Relaxed structures: MgZn7O8

A uniaxial stress strained MgZn7O8 along [100]. Positive strain is tensile. Indices refer to the conventional cell of the ordered crystal (Cm). On the hexagonal axes of the simpler crystal in which Mg and Zn aren't told apart, [100] is of the type <10-14>. The atoms and the rest of the lattice relaxed, so that the only stress is the imposed one.

MgZn7O8 (Cm), relaxed in PBEsol (VASP):
{"group": "Cm", "cell": {"a": 21.587, "b": 3.247, "c": 5.606, "beta": 105.05}, "sites": [["Mg", "2a", 0.3755, 0, 0.7067], ["O", "2a", 0.0295, 0.5, 0.8628], ["O", "2a", 0.03, 0, 0.3631], ["O", "2a", 0.1549, 0.5, 0.3214], ["O", "2a", 0.1549, 0, 0.8219], ["O", "2a", 0.2801, 0.5, 0.1135], ["O", "2a", 0.2807, 0, 0.6137], ["O", "2a", 0.4047, 0.5, 0.573], ["O", "2a", 0.4047, 0, 0.0701], ["Zn", "2a", 0.1246, 0.5, 0.9574], ["Zn", "2a", 0.1251, 0, 0.458], ["Zn", "2a", 0.2498, 0.5, 0.4177], ["Zn", "2a", 0.25, 0, 0.9164], ["Zn", "2a", 0.3756, 0.5, 0.2102], ["Zn", "2a", 0.4995, 0.5, 0.6654], ["Zn", "2a", 0.4997, 0, 0.168]]}

MgZn7O8 (Cm), +1% uniaxial strain along [100], relaxed in PBEsol (VASP):
{"group": "Cm", "cell": {"a": 21.708, "b": 3.236, "c": 5.594, "beta": 104.43}, "sites": [["Mg", "2a", 0.3752, 0, 0.0444], ["O", "2a", 0.0299, 0.5, 0.1959], ["O", "2a", 0.0304, 0, 0.6965], ["O", "2a", 0.1552, 0.5, 0.9882], ["O", "2a", 0.1553, 0, 0.4879], ["O", "2a", 0.2805, 0.5, 0.4466], ["O", "2a", 0.281, 0, 0.9474], ["O", "2a", 0.405, 0.5, 0.2365], ["O", "2a", 0.4051, 0, 0.7396], ["Zn", "2a", 0.1243, 0.5, 0.292], ["Zn", "2a", 0.1247, 0, 0.792], ["Zn", "2a", 0.2494, 0.5, 0.0821], ["Zn", "2a", 0.2497, 0, 0.584], ["Zn", "2a", 0.3753, 0.5, 0.5412], ["Zn", "2a", 0.4991, 0.5, 0.3336], ["Zn", "2a", 0.4994, 0, 0.8316]]}

MgZn7O8 (Cm), +2% uniaxial strain along [100], relaxed in PBEsol (VASP):
{"group": "Cm", "cell": {"a": 21.821, "b": 3.226, "c": 5.583, "beta": 103.77}, "sites": [["Mg", "2a", 0.3748, 0, 0.0446], ["O", "2a", 0.0302, 0.5, 0.1956], ["O", "2a", 0.0307, 0, 0.696], ["O", "2a", 0.1555, 0.5, 0.988], ["O", "2a", 0.1556, 0, 0.4877], ["O", "2a", 0.2809, 0.5, 0.4463], ["O", "2a", 0.2812, 0, 0.9471], ["O", "2a", 0.4053, 0.5, 0.2365], ["O", "2a", 0.4055, 0, 0.7398], ["Zn", "2a", 0.124, 0.5, 0.2921], ["Zn", "2a", 0.1243, 0, 0.792], ["Zn", "2a", 0.249, 0.5, 0.0824], ["Zn", "2a", 0.2494, 0, 0.5844], ["Zn", "2a", 0.375, 0.5, 0.5416], ["Zn", "2a", 0.4988, 0.5, 0.3336], ["Zn", "2a", 0.4991, 0, 0.8318]]}

MgZn7O8 (Cm), +3% uniaxial strain along [100], relaxed in PBEsol (VASP):
{"group": "Cm", "cell": {"a": 21.93, "b": 3.217, "c": 5.572, "beta": 103.09}, "sites": [["Mg", "2a", 0.3745, 0, 0.0449], ["O", "2a", 0.0306, 0.5, 0.1952], ["O", "2a", 0.031, 0, 0.6954], ["O", "2a", 0.1558, 0.5, 0.9876], ["O", "2a", 0.156, 0, 0.4874], ["O", "2a", 0.2812, 0.5, 0.446], ["O", "2a", 0.2815, 0, 0.9468], ["O", "2a", 0.4056, 0.5, 0.2364], ["O", "2a", 0.4058, 0, 0.7398], ["Zn", "2a", 0.1237, 0.5, 0.2923], ["Zn", "2a", 0.124, 0, 0.792], ["Zn", "2a", 0.2487, 0.5, 0.0828], ["Zn", "2a", 0.2491, 0, 0.5848], ["Zn", "2a", 0.3747, 0.5, 0.5421], ["Zn", "2a", 0.4984, 0.5, 0.3337], ["Zn", "2a", 0.4988, 0, 0.8322]]}

MgZn7O8 (Cm), +3% uniaxial strain along [100], other dimensions held, relaxed in PBEsol (VASP):
{"group": "Cm", "cell": {"a": 22.074, "b": 3.247, "c": 5.618, "beta": 103.9}, "sites": [["Mg", "2a", 0.3747, 0, 0.0443], ["O", "2a", 0.0304, 0.5, 0.196], ["O", "2a", 0.0308, 0, 0.6964], ["O", "2a", 0.1555, 0.5, 0.9882], ["O", "2a", 0.1557, 0, 0.4879], ["O", "2a", 0.281, 0.5, 0.4467], ["O", "2a", 0.2812, 0, 0.9474], ["O", "2a", 0.4055, 0.5, 0.237], ["O", "2a", 0.4056, 0, 0.7399], ["Zn", "2a", 0.1239, 0.5, 0.2917], ["Zn", "2a", 0.1242, 0, 0.7915], ["Zn", "2a", 0.2489, 0.5, 0.0821], ["Zn", "2a", 0.2493, 0, 0.584], ["Zn", "2a", 0.3749, 0.5, 0.5412], ["Zn", "2a", 0.4988, 0.5, 0.3334], ["Zn", "2a", 0.499, 0, 0.8316]]}
